Relaxed structures: Nb2MoGa2

One point defect at a time was put into Nb2MoGa2: Nb-on-Ga antisite; O interstitial; H interstitial. The perfect cell has 30 atoms. Its lattice was held, and the atoms relaxed.

Nb2MoGa2 (P4/mbm), relaxed in r2SCAN+D3(BJ)-ATM:
{"group": "P4/mbm", "cell": {"a": 6.744, "c": 3.521}, "sites": [["Ga", "4h", 0.1279, 0.3721, 0.5], ["Mo", "2b", 0, 0, 0.5], ["Nb", "4g", 0.1748, 0.6748, 0]]}

A neutral Nb-on-Ga antisite in Nb2MoGa2 (P4/mbm), 30-atom cell, relaxed in r2SCAN:
{"group": "Amm2", "cell": {"a": 10.598, "b": 9.562, "c": 9.562}, "sites": [["Ga", "2a", 0, 0, 0.1245], ["Ga", "4c", 0.3303, 0, 0.1301], ["Ga", "4c", 0.3311, 0, 0.8756], ["Ga", "4d", 0, 0.1273, 0.5083], ["Ga", "8f", 0.339, 0.1293, 0.4936], ["Mo", "4d", 0, 0.2428, 0.2567], ["Mo", "8f", 0.336, 0.2479, 0.7465], ["Nb", "2a", 0, 0, 0.8457], ["Nb", "2b", 0.5, 0, 0.3205], ["Nb", "2b", 0.5, 0, 0.6764], ["Nb", "4c", 0.1652, 0, 0.3292], ["Nb", "4c", 0.1824, 0, 0.6657], ["Nb", "4e", 0.5, 0.1698, 0.0032], ["Nb", "8f", 0.1679, 0.1774, 0.0087]]}

A neutral Nb-on-Ga antisite in Nb2MoGa2 (P4/mbm), 30-atom cell, relaxed in PBEsol:
{"group": "Amm2", "cell": {"a": 10.519, "b": 9.508, "c": 9.508}, "sites": [["Ga", "2a", 0, 0, 0.1262], ["Ga", "4c", 0.3306, 0, 0.8747], ["Ga", "4c", 0.3307, 0, 0.1303], ["Ga", "4d", 0, 0.1279, 0.5059], ["Ga", "8f", 0.3387, 0.1296, 0.4942], ["Mo", "4d", 0, 0.2442, 0.2554], ["Mo", "8f", 0.3358, 0.2481, 0.7468], ["Nb", "2a", 0, 0, 0.8488], ["Nb", "2b", 0.5, 0, 0.321], ["Nb", "2b", 0.5, 0, 0.6762], ["Nb", "4c", 0.1658, 0, 0.3291], ["Nb", "4c", 0.1804, 0, 0.6656], ["Nb", "4e", 0.5, 0.1695, 0.0027], ["Nb", "8f", 0.1679, 0.1768, 0.0091]]}

A neutral Nb-on-Ga antisite in Nb2MoGa2 (P4/mbm), 30-atom cell, relaxed in r2SCAN+D3(BJ)-ATM:
{"group": "Amm2", "cell": {"a": 10.563, "b": 9.538, "c": 9.538}, "sites": [["Ga", "2a", 0, 0, 0.1247], ["Ga", "4c", 0.3304, 0, 0.13], ["Ga", "4c", 0.3308, 0, 0.8756], ["Ga", "4d", 0, 0.1273, 0.508], ["Ga", "8f", 0.339, 0.1292, 0.4938], ["Mo", "4d", 0, 0.243, 0.2565], ["Mo", "8f", 0.3359, 0.2479, 0.7466], ["Nb", "2a", 0, 0, 0.8461], ["Nb", "2b", 0.5, 0, 0.3205], ["Nb", "2b", 0.5, 0, 0.6766], ["Nb", "4c", 0.1654, 0, 0.3292], ["Nb", "4c", 0.1821, 0, 0.6656], ["Nb", "4e", 0.5, 0.1698, 0.0029], ["Nb", "8f", 0.1679, 0.1774, 0.0087]]}

A neutral O interstitial in Nb2MoGa2 (P4/mbm), 30-atom cell, relaxed in r2SCAN:
31
Lattice="6.7612 0 0 0 6.7612 0 0 0 10.5984" pbc="T T T"
O 0.162 0.608 0
Nb 2.144 1.189 0
Nb 5.627 2.226 0
Nb 1.26 4.444 0
Nb 4.478 5.514 0
Ga 4.224 0.868 1.743
Mo 3.426 3.397 1.729
Ga 5.93 4.29 1.751
Ga 2.498 5.888 1.784
Ga 0.909 2.579 1.871
Mo 6.756 0.026 1.961
Nb 5.544 2.23 3.524
Nb 4.566 5.592 3.536
Nb 2.211 1.162 3.557
Nb 1.166 4.59 3.577
Ga 4.266 0.867 5.299
Ga 0.849 2.513 5.299
Mo 3.381 3.374 5.299
Ga 5.884 4.251 5.299
Ga 2.54 5.9 5.299
Mo 0.008 6.756 5.299
Nb 2.211 1.162 7.041
Nb 1.166 4.59 7.022
Nb 5.544 2.23 7.075
Nb 4.566 5.592 7.062
Mo 6.756 0.026 8.637
Ga 0.909 2.579 8.727
Ga 5.93 4.29 8.848
Ga 2.498 5.888 8.814
Ga 4.224 0.868 8.855
Mo 3.426 3.397 8.869

A neutral O interstitial in Nb2MoGa2 (P4/mbm), 30-atom cell, relaxed in PBEsol:
31
Lattice="6.7231 0 0 0 6.7231 0 0 0 10.519" pbc="T T T"
O 0.163 0.605 0
Nb 2.135 1.178 0
Nb 5.598 2.218 0
Nb 1.246 4.425 0
Nb 4.451 5.487 0
Ga 4.204 0.865 1.73
Mo 3.404 3.377 1.721
Ga 5.893 4.269 1.741
Ga 2.481 5.852 1.773
Mo 6.718 0.029 1.942
Ga 0.905 2.56 1.854
Nb 2.205 1.156 3.531
Nb 5.515 2.22 3.497
Nb 4.535 5.56 3.51
Nb 1.158 4.559 3.55
Ga 4.246 0.863 5.26
Ga 0.846 2.495 5.26
Mo 3.361 3.355 5.26
Ga 5.847 4.229 5.26
Ga 2.523 5.864 5.26
Mo 0.008 6.717 5.26
Nb 2.205 1.156 6.988
Nb 5.515 2.22 7.022
Nb 1.158 4.559 6.969
Nb 4.535 5.56 7.009
Mo 6.718 0.029 8.577
Ga 0.905 2.56 8.665
Ga 2.481 5.852 8.746
Ga 4.204 0.865 8.789
Mo 3.404 3.377 8.798
Ga 5.893 4.269 8.779

A neutral O interstitial in Nb2MoGa2 (P4/mbm), 30-atom cell, relaxed in r2SCAN+D3(BJ)-ATM:
31
Lattice="6.7441 0 0 0 6.7441 0 0 0 10.5631" pbc="T T T"
O 0.163 0.606 0
Nb 2.143 1.188 0
Nb 5.61 2.222 0
Nb 1.254 4.436 0
Nb 4.469 5.503 0
Ga 4.214 0.865 1.738
Mo 3.415 3.387 1.726
Ga 5.914 4.278 1.746
Ga 2.492 5.874 1.778
Ga 0.905 2.572 1.863
Mo 6.738 0.024 1.957
Nb 2.207 1.161 3.545
Nb 5.531 2.223 3.513
Nb 4.553 5.576 3.525
Nb 1.164 4.577 3.564
Ga 4.254 0.864 5.282
Ga 0.847 2.507 5.282
Mo 3.372 3.366 5.282
Ga 5.87 4.24 5.282
Ga 2.533 5.886 5.282
Mo 0.007 6.739 5.282
Nb 2.207 1.161 7.018
Nb 1.164 4.577 6.999
Nb 4.553 5.576 7.038
Nb 5.531 2.223 7.05
Mo 6.738 0.024 8.606
Ga 0.905 2.572 8.7
Ga 4.214 0.865 8.825
Mo 3.415 3.387 8.837
Ga 5.914 4.278 8.817
Ga 2.492 5.874 8.785

A neutral H interstitial in Nb2MoGa2 (P4/mbm), 30-atom cell, relaxed in r2SCAN:
31
Lattice="6.7612 0 0 0 6.7612 0 0 0 10.5984" pbc="T T T"
H 0.182 0.598 0
Nb 2.203 1.2 0
Nb 5.579 2.229 0
Nb 1.215 4.528 0
Nb 4.519 5.551 0
Mo 0.001 0.012 1.828
Ga 4.248 0.87 1.762
Ga 0.876 2.535 1.794
Mo 3.39 3.392 1.75
Ga 5.906 4.264 1.766
Ga 2.508 5.906 1.775
Nb 2.211 1.191 3.541
Nb 5.577 2.21 3.533
Nb 1.18 4.575 3.546
Nb 4.561 5.586 3.535
Mo 0.006 0.002 5.299
Ga 4.257 0.871 5.299
Ga 0.861 2.519 5.299
Mo 3.379 3.387 5.299
Ga 5.893 4.252 5.299
Ga 2.523 5.907 5.299
Nb 2.211 1.191 7.057
Nb 5.577 2.21 7.065
Nb 1.18 4.575 7.052
Nb 4.561 5.586 7.063
Mo 0.001 0.012 8.771
Ga 4.248 0.87 8.836
Ga 0.876 2.535 8.804
Mo 3.39 3.392 8.848
Ga 5.906 4.264 8.832
Ga 2.508 5.906 8.823

A neutral H interstitial in Nb2MoGa2 (P4/mbm), 30-atom cell, relaxed in PBEsol:
31
Lattice="6.7231 0 0 0 6.7231 0 0 0 10.519" pbc="T T T"
H 0.18 0.59 0
Nb 2.196 1.191 0
Nb 5.548 2.222 0
Nb 1.203 4.503 0
Nb 4.493 5.525 0
Ga 4.228 0.868 1.749
Mo 3.37 3.372 1.739
Mo 0.001 0.011 1.824
Ga 0.872 2.516 1.779
Ga 5.87 4.242 1.754
Ga 2.491 5.871 1.762
Nb 2.202 1.182 3.515
Nb 5.548 2.201 3.507
Nb 1.172 4.544 3.519
Nb 4.532 5.558 3.509
Mo 0.005 0.003 5.26
Ga 4.235 0.869 5.26
Ga 0.859 2.502 5.26
Mo 3.36 3.368 5.26
Ga 5.858 4.231 5.26
Ga 2.505 5.871 5.26
Nb 2.202 1.182 7.004
Nb 5.548 2.201 7.012
Nb 1.172 4.544 7
Nb 4.532 5.558 7.01
Mo 0.001 0.011 8.695
Ga 0.872 2.516 8.74
Ga 4.228 0.868 8.77
Mo 3.37 3.372 8.78
Ga 5.87 4.242 8.765
Ga 2.491 5.871 8.757

A neutral H interstitial in Nb2MoGa2 (P4/mbm), 30-atom cell, relaxed in r2SCAN+D3(BJ)-ATM:
31
Lattice="6.7441 0 0 0 6.7441 0 0 0 10.5631" pbc="T T T"
H 0.182 0.598 0
Nb 2.199 1.197 0
Nb 5.564 2.224 0
Nb 1.21 4.518 0
Nb 4.51 5.538 0
Mo 3.381 3.383 1.745
Mo 0.001 0.011 1.822
Ga 4.237 0.867 1.757
Ga 0.873 2.529 1.788
Ga 5.891 4.252 1.761
Ga 2.502 5.891 1.769
Nb 2.205 1.187 3.529
Nb 5.563 2.204 3.522
Nb 1.177 4.562 3.534
Nb 4.549 5.572 3.523
Mo 0.006 0.002 5.282
Ga 4.245 0.868 5.282
Ga 0.859 2.513 5.282
Mo 3.371 3.378 5.282
Ga 5.879 4.241 5.282
Ga 2.516 5.893 5.282
Nb 2.205 1.187 7.034
Nb 5.563 2.204 7.041
Nb 1.177 4.562 7.029
Nb 4.549 5.572 7.04
Mo 0.001 0.011 8.741
Ga 4.237 0.867 8.807
Ga 0.873 2.529 8.775
Mo 3.381 3.383 8.818
Ga 5.891 4.252 8.802
Ga 2.502 5.891 8.794
